Relaxed structures: KCuF3

The amount of Cl in KCuF3 was varied, by putting it in place of one F atom in cells of 40, 20 and 10 atoms. In each cell the atoms and the lattice relaxed.

Cl substituting for F in KCuF3 (Pm-3m), 4.17% Cl, relaxed in r2SCAN:
{"group": "P4/mmm", "cell": {"a": 8.008, "c": 8.219}, "sites": [["Cl", "1a", 0, 0, 0], ["Cu", "2g", 0, 0, 0.2659], ["Cu", "2h", 0.5, 0.5, 0.2522], ["Cu", "4i", 0, 0.5, 0.2524], ["F", "1b", 0, 0, 0.5], ["F", "1c", 0.5, 0.5, 0], ["F", "1d", 0.5, 0.5, 0.5], ["F", "2e", 0, 0.5, 0.5], ["F", "2f", 0, 0.5, 0], ["F", "8s", 0, 0.2549, 0.2606], ["F", "8t", 0.2517, 0.5, 0.2506], ["K", "4j", 0.2628, 0.2628, 0], ["K", "4k", 0.2527, 0.2527, 0.5]]}

Cl substituting for F in KCuF3 (Pm-3m), 4.17% Cl, relaxed in PBEsol:
{"group": "P4/mmm", "cell": {"a": 8.013, "c": 8.198}, "sites": [["Cl", "1a", 0, 0, 0], ["Cu", "2g", 0, 0, 0.2652], ["Cu", "2h", 0.5, 0.5, 0.252], ["Cu", "4i", 0, 0.5, 0.2522], ["F", "1b", 0, 0, 0.5], ["F", "1c", 0.5, 0.5, 0], ["F", "1d", 0.5, 0.5, 0.5], ["F", "2e", 0, 0.5, 0.5], ["F", "2f", 0, 0.5, 0], ["F", "8s", 0, 0.2549, 0.26], ["F", "8t", 0.2518, 0.5, 0.2504], ["K", "4j", 0.2623, 0.2623, 0], ["K", "4k", 0.2526, 0.2526, 0.5]]}

Cl substituting for F in KCuF3 (Pm-3m), 4.17% Cl, relaxed in HSE06 (doubtful: the cells may differ in a second way, such as a distortion that only some of them made, so their differences needn't come from the stated change):
{"group": "P4/mmm", "cell": {"a": 8.113, "c": 8.421}, "sites": [["Cl", "1a", 0, 0, 0], ["Cu", "2g", 0, 0, 0.2657], ["Cu", "2h", 0.5, 0.5, 0.2521], ["Cu", "4i", 0, 0.5, 0.2536], ["F", "1b", 0, 0, 0.5], ["F", "1c", 0.5, 0.5, 0], ["F", "1d", 0.5, 0.5, 0.5], ["F", "2e", 0, 0.5, 0.5], ["F", "2f", 0, 0.5, 0], ["F", "8s", 0, 0.269, 0.2587], ["F", "8t", 0.2715, 0.5, 0.2504], ["K", "4j", 0.2644, 0.2644, 0], ["K", "4k", 0.2546, 0.2546, 0.5]]}

Cl substituting for F in KCuF3 (Pm-3m), 8.33% Cl, relaxed in r2SCAN:
{"group": "I4/mmm", "cell": {"a": 8.032, "c": 8.402}, "sites": [["Cl", "2a", 0, 0, 0], ["Cu", "4d", 0, 0.5, 0.25], ["Cu", "4e", 0, 0, 0.2641], ["F", "2b", 0, 0, 0.5], ["F", "4c", 0, 0.5, 0], ["F", "16n", 0, 0.2533, 0.2604], ["K", "8h", 0.2392, 0.2392, 0.5]]}

Cl substituting for F in KCuF3 (Pm-3m), 8.33% Cl, relaxed in PBEsol:
{"group": "I4/mmm", "cell": {"a": 8.034, "c": 8.369}, "sites": [["Cl", "2a", 0, 0, 0], ["Cu", "4d", 0, 0.5, 0.25], ["Cu", "4e", 0, 0, 0.2635], ["F", "2b", 0, 0, 0.5], ["F", "4c", 0, 0.5, 0], ["F", "16n", 0, 0.2531, 0.2601], ["K", "8h", 0.2395, 0.2395, 0.5]]}

Cl substituting for F in KCuF3 (Pm-3m), 8.33% Cl, relaxed in HSE06 (doubtful: the cells may differ in a second way, such as a distortion that only some of them made, so their differences needn't come from the stated change):
{"group": "I4/mmm", "cell": {"a": 7.983, "c": 8.823}, "sites": [["Cl", "2a", 0, 0, 0], ["Cu", "4d", 0, 0.5, 0.25], ["Cu", "4e", 0, 0, 0.2609], ["F", "2b", 0, 0, 0.5], ["F", "4c", 0, 0.5, 0], ["F", "16n", 0, 0.2638, 0.2566], ["K", "8h", 0.2375, 0.2375, 0.5]]}

Cl substituting for F in KCuF3 (Pm-3m), 16.7% Cl, relaxed in r2SCAN:
{"group": "I4/mmm", "cell": {"a": 5.779, "c": 8.563}, "sites": [["Cl", "2a", 0, 0, 0], ["Cu", "4e", 0, 0, 0.2634], ["F", "2b", 0, 0, 0.5], ["F", "8f", 0.25, 0.25, 0.25], ["K", "4c", 0, 0.5, 0]]}

Cl substituting for F in KCuF3 (Pm-3m), 16.7% Cl, relaxed in PBEsol:
{"group": "I4/mmm", "cell": {"a": 5.771, "c": 8.531}, "sites": [["Cl", "2b", 0, 0, 0.5], ["Cu", "4e", 0, 0, 0.2372], ["F", "2a", 0, 0, 0], ["F", "8f", 0.25, 0.25, 0.25], ["K", "4c", 0, 0.5, 0]]}

Cl substituting for F in KCuF3 (Pm-3m), 16.7% Cl, relaxed in HSE06 (doubtful: the cells may differ in a second way, such as a distortion that only some of them made, so their differences needn't come from the stated change):
{"group": "I4/mmm", "cell": {"a": 5.957, "c": 8.261}, "sites": [["Cl", "2b", 0, 0, 0.5], ["Cu", "4e", 0, 0, 0.2362], ["F", "2a", 0, 0, 0], ["F", "8f", 0.25, 0.25, 0.25], ["K", "4c", 0, 0.5, 0]]}
